Relaxed structures: CaSnO2S

In CaSnO2S, every Sn atom was replaced by Si, Ge or Pb. Each began in the structure of CaSnO2S, and the atoms and the lattice relaxed within its symmetry.

CaSnO2S (P4mm), relaxed in PBEsol (Quantum ESPRESSO):
{"group": "P4mm", "cell": {"a": 3.836, "c": 5.752}, "sites": [["Ca", "1a", 0, 0, 0.0029], ["O", "2c", 0, 0.5, 0.2439], ["S", "1b", 0.5, 0.5, 0.7866], ["Sn", "1b", 0.5, 0.5, 0.3762]]}

CaSnO2S (P4mm), relaxed in rMS-RPBEl (VASP):
{"group": "P4mm", "cell": {"a": 3.894, "c": 5.872}, "sites": [["Ca", "1a", 0, 0, 0.0025], ["O", "2c", 0, 0.5, 0.2481], ["S", "1b", 0.5, 0.5, 0.7798], ["Sn", "1b", 0.5, 0.5, 0.3749]]}

CaSnO2S (P4mm), relaxed in LAK (VASP):
{"group": "P4mm", "cell": {"a": 3.864, "c": 5.854}, "sites": [["Ca", "1a", 0, 0, 0.0029], ["O", "2c", 0, 0.5, 0.248], ["S", "1b", 0.5, 0.5, 0.7799], ["Sn", "1b", 0.5, 0.5, 0.3746]]}

CaSiO2S (P4mm), unstable to distortion according to a learned potential, relaxed in PBEsol (Quantum ESPRESSO):
{"group": "P4mm", "cell": {"a": 3.474, "c": 5.468}, "sites": [["Ca", "1a", 0, 0, 0.9867], ["O", "2c", 0, 0.5, 0.2757], ["S", "1b", 0.5, 0.5, 0.7515], ["Si", "1b", 0.5, 0.5, 0.364]]}

CaSiO2S (P4mm), unstable to distortion according to a learned potential, relaxed in rMS-RPBEl (VASP):
{"group": "P4mm", "cell": {"a": 3.512, "c": 5.595}, "sites": [["Ca", "1a", 0, 0, 0.9861], ["O", "2c", 0, 0.5, 0.2779], ["S", "1b", 0.5, 0.5, 0.7455], ["Si", "1b", 0.5, 0.5, 0.3661]]}

CaSiO2S (P4mm), unstable to distortion according to a learned potential, relaxed in LAK (VASP):
{"group": "P4mm", "cell": {"a": 3.484, "c": 5.581}, "sites": [["Ca", "1a", 0, 0, 0.9865], ["O", "2c", 0, 0.5, 0.2774], ["S", "1b", 0.5, 0.5, 0.7449], ["Si", "1b", 0.5, 0.5, 0.3673]]}

CaGeO2S (P4mm), unstable to distortion according to a learned potential, relaxed in PBEsol (Quantum ESPRESSO):
{"group": "P4mm", "cell": {"a": 3.629, "c": 5.563}, "sites": [["Ca", "1a", 0, 0, 0.9945], ["Ge", "1b", 0.5, 0.5, 0.3736], ["O", "2c", 0, 0.5, 0.2599], ["S", "1b", 0.5, 0.5, 0.7656]]}

CaGeO2S (P4mm), unstable to distortion according to a learned potential, relaxed in rMS-RPBEl (VASP):
{"group": "P4mm", "cell": {"a": 3.681, "c": 5.679}, "sites": [["Ca", "1a", 0, 0, 0.9949], ["Ge", "1b", 0.5, 0.5, 0.3731], ["O", "2c", 0, 0.5, 0.2634], ["S", "1b", 0.5, 0.5, 0.7588]]}

CaGeO2S (P4mm), unstable to distortion according to a learned potential, relaxed in LAK (VASP):
{"group": "P4mm", "cell": {"a": 3.644, "c": 5.66}, "sites": [["Ca", "1a", 0, 0, 0.9932], ["Ge", "1b", 0.5, 0.5, 0.3738], ["O", "2c", 0, 0.5, 0.2635], ["S", "1b", 0.5, 0.5, 0.7595]]}

CaPbO2S (P4mm), relaxed in PBEsol (Quantum ESPRESSO):
{"group": "P4mm", "cell": {"a": 3.942, "c": 5.912}, "sites": [["Ca", "1a", 0, 0, 0.0116], ["O", "2c", 0, 0.5, 0.2298], ["Pb", "1b", 0.5, 0.5, 0.3848], ["S", "1b", 0.5, 0.5, 0.7975]]}

CaPbO2S (P4mm), relaxed in rMS-RPBEl (VASP):
{"group": "P4mm", "cell": {"a": 4.023, "c": 6.053}, "sites": [["Ca", "1a", 0, 0, 0.014], ["O", "2c", 0, 0.5, 0.2331], ["Pb", "1b", 0.5, 0.5, 0.3838], ["S", "1b", 0.5, 0.5, 0.7895]]}

CaPbO2S (P4mm), relaxed in LAK (VASP):
{"group": "P4mm", "cell": {"a": 3.991, "c": 6.038}, "sites": [["Ca", "1a", 0, 0, 0.0136], ["O", "2c", 0, 0.5, 0.232], ["Pb", "1b", 0.5, 0.5, 0.3847], ["S", "1b", 0.5, 0.5, 0.7912]]}

CaPbO2S (P4mm), held on the lattice of CaSnO2S, relaxed in r2SCAN (VASP):
{"group": "P4mm", "cell": {"a": 3.849, "c": 5.794}, "sites": [["Ca", "1a", 0, 0, 0.0007], ["O", "2c", 0, 0.5, 0.2312], ["Pb", "1b", 0.5, 0.5, 0.3889], ["S", "1b", 0.5, 0.5, 0.8015]]}

CaPbO2S (P4mm), held on the lattice of CaSnO2S, relaxed in PBEsol (Quantum ESPRESSO):
{"group": "P4mm", "cell": {"a": 3.836, "c": 5.752}, "sites": [["Ca", "1a", 0, 0, 0.0007], ["O", "2c", 0, 0.5, 0.2285], ["Pb", "1b", 0.5, 0.5, 0.3897], ["S", "1b", 0.5, 0.5, 0.8062]]}

CaPbO2S (P4mm), held on the lattice of CaSnO2S, relaxed in rMS-RPBEl (VASP):
{"group": "P4mm", "cell": {"a": 3.894, "c": 5.872}, "sites": [["Ca", "1a", 0, 0, 0.0012], ["O", "2c", 0, 0.5, 0.2319], ["Pb", "1b", 0.5, 0.5, 0.389], ["S", "1b", 0.5, 0.5, 0.7995]]}

CaPbO2S (P4mm), held on the lattice of CaSnO2S, relaxed in LAK (VASP):
{"group": "P4mm", "cell": {"a": 3.864, "c": 5.854}, "sites": [["Ca", "1a", 0, 0, 0.0011], ["O", "2c", 0, 0.5, 0.231], ["Pb", "1b", 0.5, 0.5, 0.39], ["S", "1b", 0.5, 0.5, 0.8004]]}
